Relaxed structures: Sc4InGaN2

One point defect at a time was put into Sc4InGaN2: Ga-on-N antisite; In vacancy; N interstitial. The perfect cell has 32 atoms. Its lattice was held, and the atoms relaxed.

A neutral Ga-on-N antisite in Sc4InGaN2 (P-6m2), 32-atom cell, relaxed in r2SCAN:
{"group": "P3m1", "cell": {"a": 6.494, "c": 14.396}, "sites": [["Ga", "1a", 0, 0, 0.2571], ["Ga", "1b", "1/3", "2/3", 0.5084], ["Ga", "3d", 0.3749, 0.1874, 0.502], ["In", "1c", "2/3", "1/3", 0.9906], ["In", "3d", 0.169, 0.3379, 0.9979], ["N", "1a", 0, 0, 0.7405], ["N", "3d", 0.0003, 0.5002, 0.258], ["N", "3d", 0.0013, 0.5006, 0.7429], ["Sc", "1b", "1/3", "2/3", 0.1792], ["Sc", "1b", "1/3", "2/3", 0.8223], ["Sc", "1c", "2/3", "1/3", 0.3382], ["Sc", "1c", "2/3", "1/3", 0.6625], ["Sc", "3d", 0.1661, 0.3323, 0.6545], ["Sc", "3d", 0.1802, 0.3604, 0.3543], ["Sc", "3d", 0.3309, 0.1654, 0.8245], ["Sc", "3d", 0.3642, 0.1821, 0.1662]]}

A neutral Ga-on-N antisite in Sc4InGaN2 (P-6m2), 32-atom cell, relaxed in PBEsol:
{"group": "P3m1", "cell": {"a": 6.426, "c": 14.37}, "sites": [["Ga", "1a", 0, 0, 0.2566], ["Ga", "1b", "1/3", "2/3", 0.5091], ["Ga", "3d", 0.3682, 0.1841, 0.5017], ["In", "1c", "2/3", "1/3", 0.9898], ["In", "3d", 0.1687, 0.3375, 0.9982], ["N", "1a", 0, 0, 0.7411], ["N", "3d", 0.0003, 0.5002, 0.2579], ["N", "3d", 0.0012, 0.5006, 0.743], ["Sc", "1b", "1/3", "2/3", 0.1788], ["Sc", "1b", "1/3", "2/3", 0.8227], ["Sc", "1c", "2/3", "1/3", 0.3381], ["Sc", "1c", "2/3", "1/3", 0.6622], ["Sc", "3d", 0.1661, 0.3323, 0.6562], ["Sc", "3d", 0.1816, 0.3632, 0.3538], ["Sc", "3d", 0.3312, 0.1656, 0.8241], ["Sc", "3d", 0.3672, 0.1836, 0.1657]]}

A neutral In vacancy in Sc4InGaN2 (P-6m2), 32-atom cell, relaxed in r2SCAN:
{"group": "P-6m2", "cell": {"a": 6.494, "c": 14.396}, "sites": [["Ga", "1b", 0, 0, 0.5], ["Ga", "3k", 0.0203, 0.5101, 0.5], ["In", "3j", 0.3303, 0.1651, 0], ["N", "2i", "2/3", "1/3", 0.2571], ["N", "6n", 0.1667, 0.3335, 0.2549], ["Sc", "2g", 0, 0, 0.1737], ["Sc", "2h", "1/3", "2/3", 0.339], ["Sc", "6n", 0.3315, 0.1658, 0.3437], ["Sc", "6n", 0.5031, 0.0063, 0.1741]]}

A neutral In vacancy in Sc4InGaN2 (P-6m2), 32-atom cell, relaxed in PBEsol:
{"group": "P-6m2", "cell": {"a": 6.426, "c": 14.37}, "sites": [["Ga", "1f", "2/3", "1/3", 0.5], ["Ga", "3k", 0.163, 0.326, 0.5], ["In", "3j", 0.5019, 0.0039, 0], ["N", "2h", "1/3", "2/3", 0.2564], ["N", "6n", 0.3325, 0.1663, 0.255], ["Sc", "2g", 0, 0, 0.3396], ["Sc", "2i", "2/3", "1/3", 0.1736], ["Sc", "6n", 0.1693, 0.3386, 0.1738], ["Sc", "6n", 0.5007, 0.0014, 0.3419]]}

A neutral N interstitial in Sc4InGaN2 (P-6m2), 32-atom cell, relaxed in r2SCAN:
33
Lattice="6.4942 0 0 -3.2471 5.6242 0 0 0 14.396" pbc="T T T"
N 0 0 1.661
Sc 0 1.832 2.468
Sc 3.247 1.875 2.542
Sc -1.661 4.708 2.468
Sc 1.661 4.708 2.468
N 1.676 0.967 3.748
N 4.819 0.967 3.748
N 3.247 3.689 3.748
N 0 3.75 3.806
Sc 0 0 4.915
Sc -1.611 2.819 4.966
Sc 1.611 2.819 4.965
Sc 0 5.61 4.966
Ga 0.002 1.71 7.168
Ga 3.245 1.876 7.161
Ga -1.767 4.77 7.168
Ga 1.767 4.767 7.168
Sc 0 0 9.435
Sc 3.247 0.008 9.354
Sc 1.631 2.808 9.355
Sc 4.864 2.808 9.354
N 1.635 0.944 10.624
N 4.859 0.944 10.623
N 0 3.75 10.577
N 3.247 3.736 10.624
Sc 0 1.903 11.766
Sc 3.247 1.875 11.807
Sc -1.599 4.673 11.766
Sc 1.599 4.673 11.766
In 0 0 13.993
In -1.604 2.823 14.316
In 1.604 2.823 14.316
In 0 5.602 14.316

A neutral N interstitial in Sc4InGaN2 (P-6m2), 32-atom cell, relaxed in PBEsol:
33
Lattice="6.4259 0 0 -3.2129 5.565 0 0 0 14.37" pbc="T T T"
N 0 0 1.64
Sc 0 1.813 2.473
Sc 3.213 1.855 2.535
Sc -1.643 4.659 2.473
Sc 1.643 4.659 2.473
N 1.649 0.952 3.74
N 4.777 0.952 3.74
N 3.213 3.661 3.74
N 0 3.71 3.778
Sc -0.001 0 4.933
Sc -1.592 2.791 4.929
Sc 1.593 2.79 4.929
Sc 0 5.548 4.929
Ga 3.214 1.854 7.147
Ga 0.003 1.795 7.155
Ga -1.664 4.671 7.155
Ga 1.66 4.665 7.155
Sc -0.001 0 9.4
Sc 3.213 0.008 9.367
Sc 1.614 2.778 9.367
Sc 4.813 2.779 9.367
N 1.614 0.932 10.603
N 4.812 0.932 10.603
N 0 3.71 10.571
N 3.213 3.702 10.603
Sc 0 1.88 11.742
Sc -1.585 4.625 11.742
Sc 1.585 4.625 11.742
Sc 3.213 1.855 11.787
In 0 0 13.958
In -1.593 2.79 14.294
In 1.593 2.79 14.294
In 0 5.549 14.294
